Relaxed structures: Li5Sn2

Films of Li5Sn2 with (0001) faces were cut to different thicknesses. Each has the bulk's composition, and bare surfaces. The in-plane lattice was held at the bulk's, and all atoms relaxed.

Li5Sn2 (R-3m), relaxed in PBE (Quantum ESPRESSO):
{"group": "R-3m", "cell": {"a": 4.71, "c": 19.749}, "sites": [["Li", "3b", 0, 0, 0.5], ["Li", "6c", 0, 0, 0.214], ["Li", "6c", 0, 0, 0.3542], ["Sn", "6c", 0, 0, 0.0739]]}

The (0001) surface of Li5Sn2 (R-3m), 6.6 Å film, relaxed in PBE (Quantum ESPRESSO):
7
Lattice="4.711 0 0 -2.3555 4.0798 0 0 0 18.753" pbc="T T F"
Li 2.355 1.36 6.681
Sn 0 0 7.815
Li 0 2.72 8.053
Li 2.355 1.36 9.376
Li 0 0 10.7
Sn 0 2.72 10.938
Li 2.355 1.36 12.072

The (0001) surface of Li5Sn2 (R-3m), 13.2 Å film, relaxed in PBE (Quantum ESPRESSO):
14
Lattice="4.711 0 0 -2.3555 4.0798 0 0 0 25.3397" pbc="T T F"
Li 2.355 1.36 6.437
Sn 0 0 7.525
Li 0 2.72 8.176
Li 2.355 1.36 9.274
Li 0 0 10.287
Sn 0 2.72 11.186
Li 2.355 1.36 12.264
Li 0 0 13.076
Sn 0 2.72 14.153
Li 2.355 1.36 15.053
Li 0 0 16.065
Li 0 2.72 17.164
Sn 2.355 1.36 17.815
Li 0 0 18.903

The (0001) surface of Li5Sn2 (R-3m), 19.8 Å film, relaxed in PBE (Quantum ESPRESSO):
21
Lattice="4.711 0 0 -2.3555 4.0798 0 0 0 31.9263" pbc="T T F"
Li 2.355 1.36 6.288
Sn 0 0 7.405
Li 0 2.72 8.121
Li 2.355 1.36 9.186
Li 0 0 10.183
Sn 0 2.72 11.149
Li 2.355 1.36 12.222
Li 0 0 13.005
Sn 0 2.72 14.091
Li 2.355 1.36 15.033
Li 0 0 15.963
Li 0 2.72 16.893
Sn 2.355 1.36 17.835
Li 0 0 18.921
Li 0 2.72 19.705
Sn 2.355 1.36 20.777
Li 0 0 21.743
Li 0 2.72 22.74
Li 2.355 1.36 23.805
Sn 0 0 24.521
Li 0 2.72 25.638
